Crystal record: Ir4NiSi10 (I4/m)

This crystal was built from Co4NiSi10 (I4/m; itself made from CoSi2 by substitution) by replacing Co by Ir.

How was it computed?
We optimised the atoms and lattice with plane-wave PBEsol in Quantum ESPRESSO, keeping the symmetry. For comparison we relaxed it with the machine-learned potential MACE-MPA-0 and PBE (VASP).

Computing times, on virtual CPUs of a shared server
Method | k-points | One run
PBEsol (Quantum ESPRESSO) | 7×7×7 | 6.2 min on 8 CPUs
PBE (VASP) | 7×7×7 | not given
rSCAN (VASP) | 7×7×7 | not given
MACE-MPA-0 | n/a | 1 s on 1 CPU
One run is the wall time to compute the 15-atom cell from scratch, at fixed geometry with those k-points, plus any analysis of its bands, orbitals and charges, which differs between methods.

The density of states is a broadened average over interpolated bands, and can be 20% or more from the value at the Fermi level itself. The properties listed below are for a state with no moment on Ni.

Where are the atoms?
{"space_group": "I4/m (No. 87)", "abc_angstrom": [8.865, 8.865, 5.635], "angles": [90, 90, 90], "sites": [["Si", "4d", 0, 0.5, 0.25], ["Si", "16i", 0.1941, 0.095, 0.2593], ["Ir", "8h", 0.1023, 0.2973, 0], ["Ni", "2b", 0, 0, 0.5]]}

What is known of its stability?
At 0 K, MACE-MPA-0 finds no imaginary vibration at the zone centre.

What does the calculation predict?
Property | Method and value
Formation energy (eV/atom) | PBEsol gives −0.546, MACE-MPA-0 gives −0.488, PBE gives −0.487
Volume per atom (Å³) | PBEsol gives 14.76, MACE-MPA-0 gives 15.22, PBE gives 15.14
Bulk modulus (GPa) | MACE-MPA-0 gives 181
Density of states within 0.4 eV of E_F (states/eV per atom) | PBEsol gives 0.29, PBE gives 0.30

It has no band gap in PBEsol.